Relaxed structures: Ge2AlTaO6

In a sheet of Ge2AlTaO6, one Ge atom in 6 was replaced by Cu or Bi. All runs used one cell of 30 atoms, in which the atoms and the in-plane lattice relaxed.

A sheet of Ge2AlTaO6, relaxed in r2SCAN (VASP):
30
Lattice="7.4461 -4.299 0 0 8.598 0 0 0 17.1146" pbc="T T F"
Ge 2.482 -1.433 6.495
Ge 0 2.866 6.495
Ge 4.964 2.866 6.495
O 5.752 -1.484 7.501
O 3.285 0.06 7.501
O 0.891 1.424 7.501
O 5.855 1.424 7.501
O 3.27 2.815 7.501
O 0.803 4.359 7.501
O 5.767 4.359 7.501
O 3.373 5.723 7.501
O 0.788 7.114 7.501
Al 4.964 -2.866 8.556
Ta 0 0 8.556
Ta 4.964 0 8.556
Al 2.482 1.433 8.556
Ta 2.482 4.299 8.556
Al 0 5.732 8.556
O 6.555 -2.875 9.61
O 4.176 -1.484 9.61
O 1.679 0.06 9.61
O 6.643 0.06 9.61
O 4.073 1.424 9.61
O 1.694 2.815 9.61
O 6.658 2.815 9.61
O 4.161 4.359 9.61
O 1.591 5.723 9.61
Ge 2.482 -1.433 10.616
Ge 0 2.866 10.616
Ge 4.964 2.866 10.616

A sheet of Ge2AlTaO6, relaxed in PBEsol (GPAW):
30
Lattice="7.4756 -4.3161 0 0 8.6321 0 0 0 17.1146" pbc="T T F"
Ge 2.492 -1.439 6.499
Ge 0 2.877 6.499
Ge 4.984 2.877 6.499
O 5.766 -1.484 7.494
O 3.308 0.064 7.494
O 0.894 1.419 7.494
O 5.877 1.419 7.494
O 3.274 2.832 7.494
O 0.816 4.38 7.494
O 5.8 4.38 7.494
O 3.386 5.735 7.494
O 0.782 7.149 7.494
Al 4.984 -2.877 8.556
Ta 0 0 8.556
Ta 4.984 0 8.556
Al 2.492 1.439 8.556
Ta 2.492 4.316 8.556
Al 0 5.755 8.556
O 6.582 -2.897 9.618
O 4.201 -1.484 9.618
O 1.676 0.064 9.618
O 6.66 0.064 9.618
O 4.09 1.419 9.618
O 1.709 2.832 9.618
O 6.693 2.832 9.618
O 4.168 4.38 9.618
O 1.598 5.735 9.618
Ge 2.492 -1.439 10.613
Ge 0 2.877 10.613
Ge 4.984 2.877 10.613

Cu substituting for Ge in a sheet of Ge2AlTaO6, 1 in 6, spin-polarized, relaxed in r2SCAN (VASP):
30
Lattice="7.499 -4.3295 0 0 8.6591 0 0 0 17.1146" pbc="T T F"
Ge 2.5 -1.443 6.517
Ge 4.999 2.886 6.514
Cu 0 2.886 7.05
O 5.64 -1.509 7.448
O 0.986 1.309 7.448
O 0.873 4.529 7.448
O 3.31 0.052 7.501
O 5.891 1.442 7.507
O 3.302 2.836 7.507
O 5.804 4.381 7.507
O 3.389 5.767 7.501
O 0.8 7.17 7.501
Ta 0.01 0.011 8.519
Ta 5.004 -0.014 8.519
Ta 2.485 4.333 8.519
Al 2.512 1.423 8.553
Al 0.011 5.793 8.553
Al 4.976 5.772 8.553
O 6.611 -2.865 9.549
O 6.712 0.037 9.549
O 1.675 2.828 9.549
O 4.2 -1.483 9.617
O 1.684 0.049 9.617
O 4.098 1.426 9.594
O 6.715 2.836 9.594
O 4.186 4.397 9.594
O 1.615 5.763 9.617
Ge 2.5 -1.443 10.595
Ge 0 2.886 10.575
Ge 4.999 2.886 10.556

Cu substituting for Ge in a sheet of Ge2AlTaO6, 1 in 6, spin-polarized, relaxed in PBEsol (GPAW):
30
Lattice="7.5282 -4.3464 0 0 8.6928 0 0 0 17.1146" pbc="T T F"
Ge 2.509 -1.449 6.528
Ge 5.019 2.898 6.518
Cu 0 2.898 7.102
O 5.651 -1.516 7.438
O 0.997 1.306 7.438
O 0.88 4.557 7.438
O 3.334 0.057 7.491
O 5.912 1.44 7.501
O 3.31 2.852 7.501
O 5.834 4.4 7.501
O 3.401 5.778 7.491
O 0.794 7.205 7.491
Ta 0.013 0.022 8.508
Ta 5.032 -0.022 8.508
Ta 2.484 4.346 8.508
Al 2.527 1.427 8.557
Al 0.011 5.821 8.557
Al 4.991 5.791 8.557
O 6.635 -2.888 9.562
O 4.222 -1.482 9.622
O 6.728 0.044 9.562
O 1.681 0.051 9.622
O 4.119 1.417 9.6
O 1.693 2.844 9.562
O 6.75 2.859 9.6
O 4.187 4.417 9.6
O 1.624 5.777 9.622
Ge 5.019 2.898 10.532
Ge 2.509 -1.449 10.586
Ge 0 2.898 10.569

Bi substituting for Ge in a sheet of Ge2AlTaO6, 1 in 6, spin-polarized, relaxed in r2SCAN (VASP):
30
Lattice="7.5457 -4.3565 0 0 8.713 0 0 0 17.1146" pbc="T T F"
Bi 0 2.904 6.453
Ge 5.03 2.904 6.547
Ge 2.515 -1.452 6.563
O 5.565 -1.476 7.42
O 1.011 1.201 7.42
O 0.97 4.632 7.42
O 5.931 1.423 7.515
O 3.298 2.865 7.515
O 5.863 4.425 7.515
O 3.311 0.061 7.557
O 3.428 5.815 7.557
O 0.807 7.193 7.557
Al 5.026 -2.896 8.558
Ta 4.989 0.003 8.591
Al 2.511 1.444 8.558
Ta 2.539 4.391 8.591
Al 0.009 5.809 8.558
Ta 0.018 8.675 8.591
O 6.666 -2.861 9.504
O 6.765 0.014 9.504
O 1.66 2.847 9.504
O 4.105 1.463 9.618
O 6.742 2.823 9.618
O 4.245 4.427 9.618
O 4.252 -1.488 9.673
O 1.678 0.07 9.673
O 1.616 5.774 9.673
Ge 0 2.904 10.542
Ge 2.515 -1.452 10.648
Ge 5.03 2.904 10.607

Bi substituting for Ge in a sheet of Ge2AlTaO6, 1 in 6, spin-polarized, relaxed in PBEsol (GPAW):
30
Lattice="7.5678 -4.3692 0 0 8.7385 0 0 0 17.1146" pbc="T T F"
Bi 0 2.913 6.483
Ge 5.045 2.913 6.549
Ge 2.523 -1.456 6.559
O 5.607 -1.471 7.415
O 0.993 1.222 7.415
O 0.968 4.618 7.415
O 3.322 0.069 7.544
O 5.946 1.417 7.506
O 3.3 2.881 7.506
O 5.89 4.44 7.506
O 3.444 5.827 7.544
O 0.802 7.211 7.544
Al 5.049 -2.903 8.558
Ta 4.998 0.012 8.593
Al 2.513 1.455 8.558
Ta 2.557 4.404 8.593
Al 0.006 5.818 8.558
Ta 0.013 8.691 8.593
O 6.692 -2.883 9.515
O 6.77 0.015 9.515
O 1.674 2.868 9.515
O 4.114 1.462 9.628
O 6.767 2.832 9.628
O 4.254 4.445 9.628
O 4.275 -1.488 9.673
O 1.674 0.077 9.673
O 1.619 5.78 9.673
Ge 0 2.913 10.544
Ge 2.523 -1.456 10.631
Ge 5.045 2.913 10.611
